Relaxed structures: NiIn4

In NiIn4, one In atom in 28 (12-fold site) was replaced by Mg or Zn. All runs used one cell of 35 atoms, in which the atoms and the lattice relaxed.

NiIn4 (R-3m), relaxed in r2SCAN:
{"group": "R-3m", "cell": {"a": 7.029, "c": 8.546}, "sites": [["In", "3b", 0, 0, 0.5], ["In", "9d", 0, 0.5, 0.5], ["Ni", "3a", 0, 0, 0]]}

NiIn4 (R-3m), relaxed in PBEsol:
{"group": "R-3m", "cell": {"a": 6.974, "c": 8.495}, "sites": [["In", "3b", 0, 0, 0.5], ["In", "9d", 0, 0.5, 0.5], ["Ni", "3a", 0, 0, 0]]}

NiIn4 (R-3m), relaxed in HSE06:
{"group": "R-3m", "cell": {"a": 7.031, "c": 8.549}, "sites": [["In", "3b", 0, 0, 0.5], ["In", "9d", 0, 0.5, 0.5], ["Ni", "3a", 0, 0, 0]]}

NiIn4 (R-3m), relaxed in HSEsol:
{"group": "R-3m", "cell": {"a": 6.941, "c": 8.432}, "sites": [["In", "3b", 0, 0, 0.5], ["In", "9d", 0, 0.5, 0.5], ["Ni", "3a", 0, 0, 0]]}

Mg substituting for In (12-fold site) in NiIn4 (R-3m), 1 in 28, relaxed in r2SCAN (doubtful: the cells may differ in a second way, such as a distortion that only some of them made, so their differences needn't come from the stated change):
{"group": "R-3", "cell": {"a": 18.532, "c": 8.521}, "sites": [["In", "9d", 0, 0.5, 0.5], ["In", "18f", 0.0009, 0.1086, 0.827], ["In", "18f", 0.0194, 0.6091, 0.852], ["In", "18f", 0.0429, 0.2423, 0.1402], ["In", "18f", 0.0566, 0.8538, 0.5356], ["Mg", "3b", 0, 0, 0.5], ["Ni", "3a", 0, 0, 0], ["Ni", "18f", 0.0465, 0.2369, 0.666]]}

Mg substituting for In (12-fold site) in NiIn4 (R-3m), 1 in 28, relaxed in PBEsol:
{"group": "R-3", "cell": {"a": 18.432, "c": 8.505}, "sites": [["In", "9d", 0, 0.5, 0.5], ["In", "18f", 0.0228, 0.1182, 0.8318], ["In", "18f", 0.0231, 0.617, 0.8371], ["In", "18f", 0.0478, 0.2376, 0.1635], ["In", "18f", 0.0695, 0.858, 0.5031], ["Mg", "3b", 0, 0, 0.5], ["Ni", "3a", 0, 0, 0], ["Ni", "18f", 0.0476, 0.2382, 0.6665]]}

Mg substituting for In (12-fold site) in NiIn4 (R-3m), 1 in 28, relaxed in HSE06:
{"group": "R-3", "cell": {"a": 18.567, "c": 8.564}, "sites": [["In", "9d", 0, 0.5, 0.5], ["In", "18f", 0.0217, 0.1175, 0.8305], ["In", "18f", 0.023, 0.617, 0.8374], ["In", "18f", 0.0474, 0.237, 0.1626], ["In", "18f", 0.0691, 0.858, 0.504], ["Mg", "3b", 0, 0, 0.5], ["Ni", "3a", 0, 0, 0], ["Ni", "18f", 0.0475, 0.2382, 0.6664]]}

Mg substituting for In (12-fold site) in NiIn4 (R-3m), 1 in 28, relaxed in HSEsol:
{"group": "R-3", "cell": {"a": 18.333, "c": 8.448}, "sites": [["In", "9d", 0, 0.5, 0.5], ["In", "18f", 0.0225, 0.1181, 0.8316], ["In", "18f", 0.0232, 0.6173, 0.8365], ["In", "18f", 0.0479, 0.2375, 0.1642], ["In", "18f", 0.0695, 0.8578, 0.5033], ["Mg", "3b", 0, 0, 0.5], ["Ni", "3a", 0, 0, 0], ["Ni", "18f", 0.0476, 0.2382, 0.6665]]}

Zn substituting for In (12-fold site) in NiIn4 (R-3m), 1 in 28, relaxed in r2SCAN (doubtful):
{"group": "R-3", "cell": {"a": 18.543, "c": 8.553}, "sites": [["In", "9d", 0, 0.5, 0.5], ["In", "18f", 0.0177, 0.1154, 0.8284], ["In", "18f", 0.0221, 0.6158, 0.841], ["In", "18f", 0.0467, 0.236, 0.159], ["In", "18f", 0.066, 0.8584, 0.5097], ["Ni", "3a", 0, 0, 0], ["Ni", "18f", 0.0476, 0.238, 0.6658], ["Zn", "3b", 0, 0, 0.5]]}

Zn substituting for In (12-fold site) in NiIn4 (R-3m), 1 in 28, relaxed in PBEsol:
{"group": "R-3", "cell": {"a": 18.401, "c": 8.501}, "sites": [["In", "9d", 0, 0.5, 0.5], ["In", "18f", 0.0227, 0.617, 0.8382], ["In", "18f", 0.0228, 0.1171, 0.8285], ["In", "18f", 0.0478, 0.2377, 0.1622], ["In", "18f", 0.0689, 0.8602, 0.502], ["Ni", "3a", 0, 0, 0], ["Ni", "18f", 0.0476, 0.238, 0.6663], ["Zn", "3b", 0, 0, 0.5]]}

Zn substituting for In (12-fold site) in NiIn4 (R-3m), 1 in 28, relaxed in HSE06:
{"group": "R-3", "cell": {"a": 18.55, "c": 8.557}, "sites": [["In", "9d", 0, 0.5, 0.5], ["In", "18f", 0.0229, 0.6174, 0.8373], ["In", "18f", 0.023, 0.1172, 0.8287], ["In", "18f", 0.0476, 0.2369, 0.1624], ["In", "18f", 0.0694, 0.8597, 0.5014], ["Ni", "3a", 0, 0, 0], ["Ni", "18f", 0.0476, 0.238, 0.6662], ["Zn", "3b", 0, 0, 0.5]]}

Zn substituting for In (12-fold site) in NiIn4 (R-3m), 1 in 28, relaxed in HSEsol:
{"group": "R-3", "cell": {"a": 18.311, "c": 8.442}, "sites": [["In", "9d", 0, 0.5, 0.5], ["In", "18f", 0.0228, 0.6175, 0.8373], ["In", "18f", 0.023, 0.1171, 0.8282], ["In", "18f", 0.0477, 0.2369, 0.1628], ["In", "18f", 0.0693, 0.8599, 0.5014], ["Ni", "3a", 0, 0, 0], ["Ni", "18f", 0.0476, 0.2381, 0.6662], ["Zn", "3b", 0, 0, 0.5]]}
